Ta2Nb4C3 (P-3m1)

The starting structure is that of Nb2C (P-3m1), with 1/3 of the Nb replaced by Ta in one ordered arrangement.

PBE: plane-wave DFT (VASP), gave the structure
SevenNet-l3i5: machine-learned potential, relaxed for itself

Computing times, on virtual CPUs of a shared server
Method | k-points | One run
PBE (VASP) | 12×12×2 | 1.8 min on 2 CPUs
SevenNet-l3i5 | n/a | under 1 s on 1 CPU
One run is the wall time to compute the 9-atom cell from scratch, at fixed geometry with those k-points, plus any analysis of its bands, orbitals and charges, which differs between methods.

The density of states is a broadened average over interpolated bands, and can be 20% or more from the value at the Fermi level itself. The formation energy's elemental references include diamond-cubic C.

data_Ta2Nb4C3
_symmetry_space_group_name_H-M 'P-3m1'
_symmetry_Int_Tables_number 164
_cell_length_a 3.131
_cell_length_b 3.131
_cell_length_c 14.946
_cell_angle_alpha 90
_cell_angle_beta 90
_cell_angle_gamma 120
loop_
_atom_site_label
_atom_site_fract_x
_atom_site_fract_y
_atom_site_fract_z
C1 0 0 0.1655
C2 0 0 0.5
Nb1 0.6667 0.3333 0.4166
Nb2 0.3333 0.6667 0.2495
Ta1 0.6667 0.3333 0.0823

At 0 K, PBE finds no imaginary vibration at the zone centre.

Method | Formation energy (eV/atom) | Bulk modulus (GPa) | Density of states within 0.4 eV of E_F (states/eV per atom)
PBE | −0.586 | n/a | 0.42
SevenNet-l3i5 | −0.553 | 214 | n/a